Relaxed structures: YTaO4

Biaxial strain was applied to YTaO4 in the (001) plane. Positive strain is tensile. Indices refer to the conventional cell of the ordered crystal (P2/c). The atoms and the rest of the lattice relaxed, so that the only stress is the imposed one.

YTaO4 (P2/c), -1.6% biaxial strain in the (001) plane, relaxed in PBE (VASP):
{"group": "P2/c", "cell": {"a": 5.066, "b": 5.451, "c": 5.392, "beta": 96.37}, "sites": [["O", "4g", 0.2352, 0.0621, 0.5104], ["O", "4g", 0.2496, 0.4189, 0.9019], ["Ta", "2e", 0, 0.1948, 0.75], ["Y", "2f", 0.5, 0.2666, 0.25]]}

YTaO4 (P2/c), -2.4% biaxial strain in the (001) plane, relaxed in PBE (VASP):
{"group": "P2/c", "cell": {"a": 5.024, "b": 5.406, "c": 5.421, "beta": 96.22}, "sites": [["O", "4g", 0.2374, 0.0601, 0.5147], ["O", "4g", 0.2488, 0.4222, 0.9036], ["Ta", "2e", 0, 0.1966, 0.75], ["Y", "2f", 0.5, 0.2657, 0.25]]}

YTaO4 (P2/c), -2.4% biaxial strain in the (001) plane, other dimensions held, relaxed in PBE (VASP):
{"group": "P2/c", "cell": {"a": 5.024, "b": 5.406, "c": 5.333, "beta": 96.31}, "sites": [["O", "4g", 0.2372, 0.0597, 0.5129], ["O", "4g", 0.2485, 0.4236, 0.9051], ["Ta", "2e", 0, 0.1976, 0.75], ["Y", "2f", 0.5, 0.2651, 0.25]]}
